Relaxed structures: C2H3N5O2

In C2H3N5O2, every N atom was replaced by P, As or Sb. Each began in the structure of C2H3N5O2, and the atoms and the lattice relaxed within its symmetry.

C2H3N5O2 (P212121), relaxed in rVV10 (our DFT code) (doubtful):
{"group": "P2_12_12_1", "cell": {"a": 3.48, "b": 9.297, "c": 14.116}, "sites": [["C", "4a", 0.0644, 0.7004, 0.8954], ["C", "4a", 0.2006, 0.5056, 0.3442], ["H", "4a", 0.0187, 0.313, 0.6047], ["H", "4a", 0.0716, 0.5899, 0.3012], ["H", "4a", 0.2036, 0.3966, 0.9808], ["N", "4a", 0.036, 0.6104, 0.9671], ["N", "4a", 0.1628, 0.2914, 0.2369], ["N", "4a", 0.184, 0.4837, 0.9336], ["N", "4a", 0.2236, 0.641, 0.6576], ["N", "4a", 0.2246, 0.6326, 0.8181], ["O", "4a", 0.0444, 0.5234, 0.6569], ["O", "4a", 0.1835, 0.2923, 0.0816]]}

C2H3N5O2 (P212121), relaxed in LDA (CP2K):
{"group": "P2_12_12_1", "cell": {"a": 3.374, "b": 9.111, "c": 13.755}, "sites": [["C", "4a", 0.0687, 0.7025, 0.8965], ["C", "4a", 0.1896, 0.5067, 0.3454], ["H", "4a", 0.0191, 0.3179, 0.6039], ["H", "4a", 0.0554, 0.5946, 0.3016], ["H", "4a", 0.2091, 0.3935, 0.9879], ["N", "4a", 0.0391, 0.6111, 0.9692], ["N", "4a", 0.1534, 0.2926, 0.2362], ["N", "4a", 0.1906, 0.4834, 0.9364], ["N", "4a", 0.2277, 0.6394, 0.6567], ["N", "4a", 0.2343, 0.6332, 0.8185], ["O", "4a", 0.0433, 0.5214, 0.657], ["O", "4a", 0.1793, 0.2941, 0.079]]}

C2H3P5O2 (P212121), relaxed in LDA (CP2K):
{"group": "P2_12_12_1", "cell": {"a": 3.794, "b": 10.147, "c": 17.706}, "sites": [["C", "4a", 0.0897, 0.1732, 0.5904], ["C", "4a", 0.1821, 0.4431, 0.8554], ["H", "4a", 0.1725, 0.2767, 0.5964], ["H", "4a", 0.2019, 0.6271, 0.3155], ["H", "4a", 0.2239, 0.6521, 0.485], ["O", "4a", 0.0965, 0.8678, 0.3965], ["O", "4a", 0.2487, 0.5605, 0.1716], ["P", "4a", 0.0087, 0.8975, 0.5587], ["P", "4a", 0.1115, 0.6004, 0.8334], ["P", "4a", 0.1211, 0.4234, 0.1656], ["P", "4a", 0.148, 0.0847, 0.5098], ["P", "4a", 0.2188, 0.278, 0.2449]]}
